Crystal record: Er3Mn4Co5Pb6 (Cmmm)

The starting structure is that of SmCo3Ga2 (Cmmm), with Sm replaced by Er, the Co on one of its sites replaced by Mn, and Ga replaced by Pb.

VASP relaxed the atoms and the lattice in PBE, with PBE PAW potentials (Mn_pv, Co, Er_3, Pb_d), a 520 eV cutoff, Gaussian smearing of 0.1 eV and 3×3×6 k-points along the computed cell's own vectors. The spins are collinear and spin–orbit coupling is left out, so no moment has an orbital part. An atom's moment is the part within a sphere round it, so the atoms' moments needn't add up to the cell's. In a test, such moments on V to Ni lay typically 0.2 to 0.4 μB from measured ordered moments. In a test, a search of spin orders like the one below ended with antiparallel spins for three in four known antiferromagnets, and with parallel ones for seven in eight ferromagnets.

Computing times, on virtual CPUs of a shared server
Method | k-points | Work | Runs | Total CPU time
PBE (VASP) | 3×3×6 | 1 cell of 18 atoms, relaxed | 7 | 8.6 h
A total includes any relaxation, mostly from another method's geometry, and further runs for band edges, spin states, other properties or references, whose cells and meshes can differ.

A machine-learned potential finds that the relaxed structure, once disturbed, distorts and gains about 57 meV per atom or more. The atoms moved far, or the cell changed much in shape, as it relaxed. So its bonds may not be those of the starting structure. The 4f electrons of Er are frozen in the core, as in Er³⁺, so no computed moment includes theirs. By Hund's rules the free ion has 9 μB, from spin and orbit together, and a crystal's field can lower that. The PBE formation energy is against the pure elements, each relaxed by the same method, and has no fitted corrections. In a test on known compounds, such values lay typically 0.05 eV per atom from measured enthalpies, and over 0.18 in one case of ten.

Property | Method and value
Net spin moment of the 18-atom cell, without the 4f electrons of Er | PBE gives 21.26 μB
Formation energy | PBE gives 0.243 eV/atom
Volume | PBE gives 20.48 Å³ per atom

In PBE the state given has parallel spins, and no gap or one of under 0.1 eV. Its spins started with sizes of 4 μB on Mn and 2.5 μB on Co. The crystal was first relaxed from a start with parallel spins, and two other patterns of signs were then tried at that geometry. The first state is the one given. The nearest other had antiparallel spins that don't cancel, with a net moment of 13.21 μB for this cell, and lay 39 meV per atom of Co or Mn above it. An order that wasn't tried may lie lower. The relaxation kept the symmetry of the atoms and their starting spins. Any distortions of under 0.02 Å were then averaged out.

As the formation energy is positive, the crystal is unstable against its elements in this method.

The crystal is orthorhombic, Cmmm (No. 65), with a = 9.802 Å, b = 17.098 Å, c = 4.399 Å. These and the sites are of the conventional cell, and the computed one has 18 atoms.

Element | Site | Position | Spin moment in PBE, without the 4f electrons of Er (μB)
Mn | 8p | 0.1789, 0.1076, 0 | 3.55
Co | 2a | 0, 0, 0 | 1.40
Co | 4e | 1/4, 1/4, 0 | 1.46
Co | 4i | 0, 0.2619, 0 | 1.48
Er | 2b | 0, 1/2, 0 | −0.11
Er | 4j | 0, 0.1669, 1/2 | −0.19
Pb | 4h | 0.1784, 0, 1/2 | −0.04
Pb | 8q | 0.1556, 0.3375, 1/2 | −0.02